ZrRuIn (Cmcm)

The starting structure is a calculated one from the Alexandria database (agm002326380).

The geometry is from r2SCAN (our DFT code, 500 eV cutoff) under symmetry constraints. Single-point runs followed with the hybrid HSE06 (our DFT code). Values from PBEsol (our DFT code) and the machine-learned potential PET-OMat-S follow a separate relaxation.

Computing times, on virtual CPUs of a shared AMD EPYC server
Method | k-points | One run
r2SCAN (our DFT code) | 9×9×8 | 70 s on 1 CPU
r2SCAN (VASP) | 9×9×8 | not given
PBEsol (our DFT code) | 9×9×8 | 44 s on 1 CPU
OFR2 (VASP) | 9×9×8 | not given
MS-PBEl (VASP) | 9×9×8 | not given
r2SCAN+SOC (our DFT code) | 9×9×8 | 7.2 min on 6 CPUs
HSE06 (our DFT code) | 9×9×8 | 70 s on 8 CPUs
PET-OMat-S | n/a | under 1 s on 1 CPU
One run is the wall time to compute the 6-atom cell from scratch, at fixed geometry with those k-points, plus any analysis of its bands, orbitals and charges, which differs between methods.

HSE06 tends to make a metal's bands too wide and its moments too large, so a GGA is often nearer to measurement. The density of states is a broadened average over interpolated bands, and can be 20% or more from the value at the Fermi level itself.

The crystal is orthorhombic (Cmcm). Its primitive cell in POSCAR format:
ZrRuIn
1.0
2.18 -5.9307 0
2.18 5.9307 0
0 0 4.4292
Zr Ru In
2 2 2
Direct
0.8874 0.1126 0.75
0.1126 0.8874 0.25
0.2476 0.7524 0.75
0.7524 0.2476 0.25
0.6005 0.3995 0.75
0.3995 0.6005 0.25

At 0 K, PBEsol finds no imaginary vibration at the zone centre.

Property | Method and value
Formation energy (eV/atom) | r2SCAN gives −0.446, PBEsol gives −0.374, PET-OMat-S gives −0.341
Volume per atom (Å³) | r2SCAN gives 19.09, PBEsol gives 18.58, PET-OMat-S gives 19.28
Bulk modulus (GPa) | PBEsol gives 124, PET-OMat-S gives 104
Density of states at E_F (states/eV per atom) | r2SCAN gives 0.65, HSE06 gives 0.53, PBEsol gives 0.71
Shear modulus (GPa) | PBEsol gives 58, PET-OMat-S gives 47
Debye temperature from elasticity (K) | PBEsol gives 316, PET-OMat-S gives 287
Highest phonon at Γ (cm⁻¹) | PBEsol gives 208, PET-OMat-S gives 190

It has no band gap in r2SCAN, and the states at the Fermi level are mainly Zr d and Ru d. It has none in HSE06 either.